Computed properties of PdCoGe (P63/mmc)

PdCoGe was built from PtNiGe (P63/mmc; itself made from Ni2Ge by substitution) by replacing Pt by Ir, then replacing Ir by Pd, then replacing Ni by Co.

How was it computed?
VASP relaxed the cell in PBEsol, with PBE PAW potentials (Co, Ge_d, Pd), a 500 eV cutoff, Gaussian smearing of 0.1 eV. That geometry also served for all-electron LDA (FLEUR). A copy was also relaxed with the machine-learned potential MACE-MPA-0.

Computing times, on virtual CPUs of a shared server
Method | k-points | One run
PBEsol (VASP) | 11×11×8 | not given
LDA (FLEUR) | 11×11×8 | 13 min on 2 CPUs
MACE-MPA-0 | n/a | under 1 s on 1 CPU
One run is the wall time to compute the 6-atom cell from scratch, at fixed geometry with those k-points, plus any analysis of its bands, orbitals and charges, which differs between methods.

A machine-learned potential finds that this structure, once disturbed, distorts and gains at least 116 meV per atom. The density of states is a broadened average over interpolated bands, and can be 20% or more from the value at the Fermi level itself. Bulk PdCoGe was computed with parallel spins. At its relaxed geometry under PBEsol, the lower of two antiparallel starts ends about 35 meV per magnetic atom lower, so the moment, gap and stability given are not the ground state's.

Where are the atoms?
data_PdCoGe
_symmetry_space_group_name_H-M 'P63/mmc'
_symmetry_Int_Tables_number 194
_cell_length_a 4.184
_cell_length_b 4.184
_cell_length_c 5.208
_cell_angle_alpha 90
_cell_angle_beta 90
_cell_angle_gamma 120
loop_
_atom_site_label
_atom_site_fract_x
_atom_site_fract_y
_atom_site_fract_z
Co1 0 0 0
Ge1 0.3333 0.6667 0.25
Pd1 0.6667 0.3333 0.25

What is known of its stability?
At 0 K, MACE-MPA-0 finds it unstable against strain.

What does the calculation predict?
Property | PBEsol | MACE-MPA-0 | LDA
Formation energy (eV/atom) | −0.137 | −0.118 | n/a
Spin moment per atom (μB) | 0.33 | n/a | 0.13
Volume per atom (Å³) | 13.16 | 13.63 | n/a
Density of states at E_F (states/eV per atom) | 0.83 | n/a | 0.81

It has no band gap in PBEsol, and the states at the Fermi level are mainly Co d. In Quantum ESPRESSO, PBEsol gives a spin moment per atom of 0.39 μB.